Relaxed structures: Xe

In pure Xe at 1.5 GPa, every Xe atom was replaced by He, Ne or Kr. Each began in the structure of Xe, and the atoms and the lattice relaxed at 1.5 GPa within its symmetry.

Xe (Im-3m), at 1.5 GPa, relaxed in PBEsol+D3(BJ) (VASP):
{"group": "Im-3m", "cell": {"a": 4.491}, "sites": [["Xe", "2a", 0, 0, 0]]}

Xe (Im-3m), at 1.5 GPa, relaxed in r2SCAN+rVV10 (VASP):
{"group": "Im-3m", "cell": {"a": 4.589}, "sites": [["Xe", "2a", 0, 0, 0]]}

He (Im-3m), at 1.5 GPa, relaxed in HSE06+D3 (VASP) (doubtful: two programs disagree under rVV10):
{"group": "Im-3m", "cell": {"a": 2.721}, "sites": [["He", "2a", 0, 0, 0]]}

He (Im-3m), at 1.5 GPa, relaxed in rVV10 (our DFT code) (doubtful: two programs disagree under rVV10):
{"group": "Im-3m", "cell": {"a": 2.755}, "sites": [["He", "2a", 0, 0, 0]]}

He (Im-3m), at 1.5 GPa, relaxed in r2SCAN+D3(BJ) (our DFT code) (doubtful: two programs disagree under rVV10):
{"group": "Im-3m", "cell": {"a": 2.797}, "sites": [["He", "2a", 0, 0, 0]]}

He (Im-3m), at 1.5 GPa, relaxed in PBEsol+D3(BJ) (VASP):
{"group": "Im-3m", "cell": {"a": 2.797}, "sites": [["He", "2a", 0, 0, 0]]}

He (Im-3m), at 1.5 GPa, relaxed in r2SCAN+rVV10 (VASP):
{"group": "Im-3m", "cell": {"a": 2.752}, "sites": [["He", "2a", 0, 0, 0]]}

Ne (Im-3m), at 1.5 GPa, relaxed in HSE06+D3 (VASP) (doubtful: two programs disagree under rVV10):
{"group": "Im-3m", "cell": {"a": 3.156}, "sites": [["Ne", "2a", 0, 0, 0]]}

Ne (Im-3m), at 1.5 GPa, relaxed in rVV10 (our DFT code) (doubtful: two programs disagree under rVV10):
{"group": "Im-3m", "cell": {"a": 3.118}, "sites": [["Ne", "2a", 0, 0, 0]]}

Ne (Im-3m), at 1.5 GPa, relaxed in r2SCAN+D3(BJ) (our DFT code) (doubtful: two programs disagree under rVV10):
{"group": "Im-3m", "cell": {"a": 3.08}, "sites": [["Ne", "2a", 0, 0, 0]]}

Ne (Im-3m), at 1.5 GPa, relaxed in PBEsol+D3(BJ) (VASP):
{"group": "Im-3m", "cell": {"a": 3.175}, "sites": [["Ne", "2a", 0, 0, 0]]}

Ne (Im-3m), at 1.5 GPa, relaxed in r2SCAN+rVV10 (VASP):
{"group": "Im-3m", "cell": {"a": 3.015}, "sites": [["Ne", "2a", 0, 0, 0]]}

Kr (Im-3m), at 1.5 GPa, relaxed in HSE06+D3 (VASP):
{"group": "Im-3m", "cell": {"a": 4.33}, "sites": [["Kr", "2a", 0, 0, 0]]}

Kr (Im-3m), at 1.5 GPa, relaxed in rVV10 (our DFT code):
{"group": "Im-3m", "cell": {"a": 4.178}, "sites": [["Kr", "2a", 0, 0, 0]]}

Kr (Im-3m), at 1.5 GPa, relaxed in r2SCAN+D3(BJ) (our DFT code):
{"group": "Im-3m", "cell": {"a": 4.226}, "sites": [["Kr", "2a", 0, 0, 0]]}

Kr (Im-3m), at 1.5 GPa, relaxed in PBEsol+D3(BJ) (VASP):
{"group": "Im-3m", "cell": {"a": 4.164}, "sites": [["Kr", "2a", 0, 0, 0]]}

Kr (Im-3m), at 1.5 GPa, relaxed in r2SCAN+rVV10 (VASP):
{"group": "Im-3m", "cell": {"a": 4.193}, "sites": [["Kr", "2a", 0, 0, 0]]}
